Relaxed structures: MoTlF6

In MoTlF6, every F atom was replaced by Cl or Br. Each began in the structure of MoTlF6, and the atoms and the lattice relaxed within its symmetry.

MoTlF6 (Fm-3m), spin-polarized, relaxed in WC (SIESTA):
{"group": "Fm-3m", "cell": {"a": 9.365}, "sites": [["F", "24e", 0, 0, 0.2975], ["Mo", "4b", 0, 0, 0.5], ["Tl", "4a", 0, 0, 0]]}

MoTlCl6 (Fm-3m), spin-polarized, unstable to distortion according to a learned potential, relaxed in PBEsol (GPAW):
{"group": "Fm-3m", "cell": {"a": 10.828}, "sites": [["Cl", "24e", 0, 0, 0.2856], ["Mo", "4b", 0, 0, 0.5], ["Tl", "4a", 0, 0, 0]]}

MoTlCl6 (Fm-3m), spin-polarized, unstable to distortion according to a learned potential, relaxed in WC (SIESTA):
{"group": "Fm-3m", "cell": {"a": 10.925}, "sites": [["Cl", "24e", 0, 0, 0.2867], ["Mo", "4b", 0, 0, 0.5], ["Tl", "4a", 0, 0, 0]]}

MoTlBr6 (Fm-3m), spin-polarized, unstable to distortion according to a learned potential, relaxed in r2SCAN (VASP):
{"group": "Fm-3m", "cell": {"a": 11.493}, "sites": [["Br", "24e", 0, 0, 0.2826], ["Mo", "4b", 0, 0, 0.5], ["Tl", "4a", 0, 0, 0]]}

MoTlBr6 (Fm-3m), spin-polarized, unstable to distortion according to a learned potential, relaxed in PBEsol (GPAW):
{"group": "Fm-3m", "cell": {"a": 11.31}, "sites": [["Br", "24e", 0, 0, 0.2804], ["Mo", "4b", 0, 0, 0.5], ["Tl", "4a", 0, 0, 0]]}

MoTlBr6 (Fm-3m), spin-polarized, unstable to distortion according to a learned potential, relaxed in WC (SIESTA):
{"group": "Fm-3m", "cell": {"a": 11.387}, "sites": [["Br", "24e", 0, 0, 0.2811], ["Mo", "4b", 0, 0, 0.5], ["Tl", "4a", 0, 0, 0]]}
